Bi2YScO6 (P3m1)

Bi2YScO6 was modelled from La2YLuO6 (P3m1; itself made from La2O3 by substitution) by replacing Lu by Sc, then replacing La by Bi.

Method
VASP relaxed the cell in PBE, with PBE PAW potentials (O, Sc_sv, Y_sv, Bi_d), a 520 eV cutoff, Gaussian smearing of 0.1 eV. A copy was also relaxed with the machine-learned potential SevenNet-l3i5 and r2SCAN (VASP).

Computing times, on virtual CPUs of a shared server
Method | k-points | One run
PBE (VASP) | 10×10×3 | 2 min on 4 CPUs
r2SCAN (VASP) | 10×10×3 | 3.1 min on 4 CPUs
SevenNet-l3i5 | n/a | under 1 s on 1 CPU
One run is the wall time to compute the 10-atom cell from scratch, at fixed geometry with those k-points, plus any analysis of its bands, orbitals and charges, which differs between methods.

A machine-learned potential finds that this structure, once disturbed, distorts and gains at least 41 meV per atom. Spin-orbit coupling is left out of the properties listed below, though the crystal holds Bi.

Structure
data_Bi2YScO6
_symmetry_space_group_name_H-M 'P3m1'
_symmetry_Int_Tables_number 156
_cell_length_a 3.695
_cell_length_b 3.695
_cell_length_c 12.009
_cell_angle_alpha 90
_cell_angle_beta 90
_cell_angle_gamma 120
loop_
_atom_site_label
_atom_site_fract_x
_atom_site_fract_y
_atom_site_fract_z
O1 0.6667 0.3333 0.1704
O2 0.3333 0.6667 0.3034
O3 0 0 0.0195
O4 0.6667 0.3333 0.6776
O5 0.3333 0.6667 0.8177
O6 0 0 0.5055
Y1 0.3333 0.6667 0.6239
Bi1 0.6667 0.3333 0.37
Bi2 0.6667 0.3333 0.8846
Sc1 0.3333 0.6667 0.1275

Properties
Property | Method and value
Band gap (eV) | PBE gives 1.94, r2SCAN gives 2.51
Formation energy (eV/atom) | PBE gives −2.249, SevenNet-l3i5 gives −2.239, r2SCAN gives −2.472
Volume per atom (Å³) | PBE gives 14.20, SevenNet-l3i5 gives 14.20, r2SCAN gives 13.86
Harmonic-mean electron mass (m_e) | PBE gives 0.463, r2SCAN gives 0.526

In PBE the gap is direct; the valence edge is mainly O p.

Stability
At 0 K, SevenNet-l3i5 finds it unstable against strain.